Relaxed structures: ZnSiAs2

Hydrostatic pressure was applied to ZnSiAs2. The atoms and the lattice relaxed at each pressure.

ZnSiAs2 (I-42d), relaxed in PBEsol+D3 (GPAW):
{"group": "I-42d", "cell": {"a": 5.549, "c": 10.853}, "sites": [["As", "8d", 0.2405, 0.75, 0.625], ["Si", "4b", 0, 0, 0.5], ["Zn", "4a", 0, 0, 0]]}

ZnSiAs2 (I-42d), at 0.5 GPa, relaxed in r2SCAN (our DFT code):
{"group": "I-42d", "cell": {"a": 5.594, "c": 10.905}, "sites": [["As", "8d", 0.2373, 0.75, 0.625], ["Si", "4b", 0, 0, 0.5], ["Zn", "4a", 0, 0, 0]]}

ZnSiAs2 (I-42d), at 0.5 GPa, relaxed in PBEsol (our DFT code):
{"group": "I-42d", "cell": {"a": 5.574, "c": 10.891}, "sites": [["As", "8d", 0.2395, 0.75, 0.625], ["Si", "4b", 0, 0, 0.5], ["Zn", "4a", 0, 0, 0]]}

ZnSiAs2 (I-42d), at 0.5 GPa, relaxed in PBEsol+D3 (GPAW):
{"group": "I-42d", "cell": {"a": 5.538, "c": 10.831}, "sites": [["As", "8d", 0.2406, 0.75, 0.625], ["Si", "4b", 0, 0, 0.5], ["Zn", "4a", 0, 0, 0]]}

ZnSiAs2 (I-42d), at 1 GPa, relaxed in r2SCAN (our DFT code):
{"group": "I-42d", "cell": {"a": 5.582, "c": 10.882}, "sites": [["As", "8d", 0.2375, 0.75, 0.625], ["Si", "4b", 0, 0, 0.5], ["Zn", "4a", 0, 0, 0]]}

ZnSiAs2 (I-42d), at 1 GPa, relaxed in PBEsol (our DFT code):
{"group": "I-42d", "cell": {"a": 5.563, "c": 10.868}, "sites": [["As", "8d", 0.2397, 0.75, 0.625], ["Si", "4b", 0, 0, 0.5], ["Zn", "4a", 0, 0, 0]]}

ZnSiAs2 (I-42d), at 1 GPa, relaxed in PBEsol+D3 (GPAW):
{"group": "I-42d", "cell": {"a": 5.527, "c": 10.81}, "sites": [["As", "8d", 0.2407, 0.75, 0.625], ["Si", "4b", 0, 0, 0.5], ["Zn", "4a", 0, 0, 0]]}

ZnSiAs2 (I-42d), at 1.5 GPa, relaxed in r2SCAN (our DFT code):
{"group": "I-42d", "cell": {"a": 5.571, "c": 10.861}, "sites": [["As", "8d", 0.2376, 0.75, 0.625], ["Si", "4b", 0, 0, 0.5], ["Zn", "4a", 0, 0, 0]]}

ZnSiAs2 (I-42d), at 1.5 GPa, relaxed in PBEsol (our DFT code):
{"group": "I-42d", "cell": {"a": 5.551, "c": 10.845}, "sites": [["As", "8d", 0.2398, 0.75, 0.625], ["Si", "4b", 0, 0, 0.5], ["Zn", "4a", 0, 0, 0]]}

ZnSiAs2 (I-42d), at 1.5 GPa, relaxed in PBEsol+D3 (GPAW):
{"group": "I-42d", "cell": {"a": 5.517, "c": 10.788}, "sites": [["As", "8d", 0.2408, 0.75, 0.625], ["Si", "4b", 0, 0, 0.5], ["Zn", "4a", 0, 0, 0]]}

ZnSiAs2 (I-42d), at 2 GPa, relaxed in r2SCAN (our DFT code):
{"group": "I-42d", "cell": {"a": 5.56, "c": 10.839}, "sites": [["As", "8d", 0.2378, 0.75, 0.625], ["Si", "4b", 0, 0, 0.5], ["Zn", "4a", 0, 0, 0]]}

ZnSiAs2 (I-42d), at 2 GPa, relaxed in PBEsol (our DFT code):
{"group": "I-42d", "cell": {"a": 5.54, "c": 10.823}, "sites": [["As", "8d", 0.2399, 0.75, 0.625], ["Si", "4b", 0, 0, 0.5], ["Zn", "4a", 0, 0, 0]]}

ZnSiAs2 (I-42d), at 2 GPa, relaxed in PBEsol+D3 (GPAW):
{"group": "I-42d", "cell": {"a": 5.506, "c": 10.768}, "sites": [["As", "8d", 0.2409, 0.75, 0.625], ["Si", "4b", 0, 0, 0.5], ["Zn", "4a", 0, 0, 0]]}
